Relaxed structures: Cr4SbP7

Hydrostatic pressure was applied to Cr4SbP7. The atoms and the lattice relaxed at each pressure.

Cr4SbP7 (P1), relaxed in r2SCAN (VASP):
12
Lattice="-4.1901 -1.5423 -0.0275 -0.0095 6.1952 -0.0112 -0.6699 -1.5364 -6.2561" pbc="T T T"
P -1.843 0.024 -5.695
P -1.799 3.11 -5.672
Cr -4.214 3.099 -5.089
Cr -4.27 0.044 -5.015
P -3.785 -1.489 -3.415
P -3.479 1.54 -3.374
P -1.302 1.587 -2.925
Sb -1.475 4.582 -2.927
Cr -0.576 0.088 -1.226
Cr -0.513 3.014 -1.224
P -2.958 0.014 -0.59
P -3.004 3.087 -0.615

Cr4SbP7 (P1), relaxed in PBEsol (VASP):
12
Lattice="-4.1724 -1.5227 -0.0398 -0.0111 6.1208 -0.0114 -0.6855 -1.5174 -6.2128" pbc="T T T"
P -1.863 0.026 -5.634
P -1.832 3.071 -5.631
Cr -4.22 3.06 -5.069
Cr -4.272 0.048 -5
P -3.783 -1.473 -3.417
P -3.482 1.525 -3.365
P -1.302 1.571 -2.901
Sb -1.492 4.527 -2.895
Cr -0.563 0.089 -1.215
Cr -0.506 2.975 -1.211
P -2.927 0.016 -0.612
P -2.974 3.048 -0.635

Cr4SbP7 (P1), at 5 GPa, relaxed in r2SCAN (VASP):
12
Lattice="-4.1538 -1.5231 -0.0288 -0.0087 6.116 -0.0111 -0.6665 -1.5169 -6.2065" pbc="T T T"
P -1.834 0.023 -5.643
P -1.795 3.07 -5.624
Cr -4.233 0.046 -4.978
Cr -4.179 3.057 -5.047
P -3.755 -1.471 -3.39
P -3.447 1.522 -3.347
P -1.292 1.568 -2.902
Sb -1.471 4.522 -2.907
Cr -0.569 0.079 -1.216
Cr -0.508 2.982 -1.215
P -2.925 0.011 -0.591
P -2.966 3.049 -0.617

Cr4SbP7 (P1), at 5 GPa, relaxed in PBEsol (VASP):
12
Lattice="-4.14 -1.5046 -0.0417 -0.0102 6.0455 -0.0113 -0.6837 -1.4989 -6.1651" pbc="T T T"
P -1.856 0.025 -5.585
P -1.828 3.033 -5.584
Cr -4.24 0.049 -4.965
Cr -4.19 3.02 -5.031
P -3.757 -1.456 -3.393
P -3.452 1.508 -3.339
P -1.296 1.553 -2.878
Sb -1.489 4.47 -2.876
Cr -0.557 0.081 -1.205
Cr -0.501 2.945 -1.202
P -2.898 0.014 -0.613
P -2.94 3.011 -0.638

Cr4SbP7 (P1), at 10 GPa, relaxed in r2SCAN (VASP):
12
Lattice="-4.1228 -1.5064 -0.0302 -0.0082 6.0479 -0.011 -0.6639 -1.5 -6.1623" pbc="T T T"
P -1.828 0.022 -5.597
P -1.792 3.036 -5.582
Cr -4.15 3.022 -5.012
Cr -4.202 0.047 -4.946
P -3.73 -1.456 -3.368
P -3.42 1.506 -3.323
P -1.285 1.551 -2.881
Sb -1.468 4.47 -2.888
Cr -0.562 0.073 -1.207
Cr -0.504 2.953 -1.207
P -2.896 0.01 -0.591
P -2.934 3.016 -0.619

Cr4SbP7 (P1), at 10 GPa, relaxed in PBEsol (VASP):
12
Lattice="-4.1108 -1.4891 -0.0436 -0.0092 5.9811 -0.0115 -0.6823 -1.4828 -6.121" pbc="T T T"
P -1.85 0.025 -5.54
P -1.825 3 -5.541
Cr -4.162 2.987 -4.996
Cr -4.212 0.05 -4.933
P -3.733 -1.442 -3.372
P -3.426 1.493 -3.316
P -1.29 1.537 -2.856
Sb -1.485 4.421 -2.858
Cr -0.551 0.075 -1.197
Cr -0.497 2.918 -1.194
P -2.872 0.013 -0.613
P -2.911 2.979 -0.64

Cr4SbP7 (P1), at 20 GPa, relaxed in r2SCAN (VASP):
12
Lattice="-4.0704 -1.4785 -0.0329 -0.0075 5.9344 -0.0114 -0.6603 -1.4714 -6.0848" pbc="T T T"
P -1.816 0.022 -5.517
P -1.786 2.979 -5.51
Cr -4.102 2.965 -4.951
Cr -4.151 0.048 -4.89
P -3.688 -1.429 -3.329
P -3.375 1.479 -3.282
Sb -1.461 4.384 -2.855
P -1.273 1.524 -2.844
Cr -0.551 0.064 -1.191
Cr -0.497 2.903 -1.192
P -2.848 0.008 -0.592
P -2.882 2.96 -0.621

Cr4SbP7 (P1), at 20 GPa, relaxed in PBEsol (VASP):
12
Lattice="-4.0609 -1.4626 -0.0471 -0.0084 5.8728 -0.0119 -0.6804 -1.4555 -6.0448" pbc="T T T"
P -1.84 0.024 -5.462
P -1.819 2.946 -5.468
Cr -4.165 0.051 -4.878
Cr -4.118 2.932 -4.938
P -3.693 -1.416 -3.335
P -3.383 1.467 -3.277
P -1.279 1.511 -2.82
Sb -1.479 4.34 -2.825
Cr -0.541 0.066 -1.181
Cr -0.49 2.87 -1.18
P -2.828 0.012 -0.615
P -2.863 2.925 -0.643
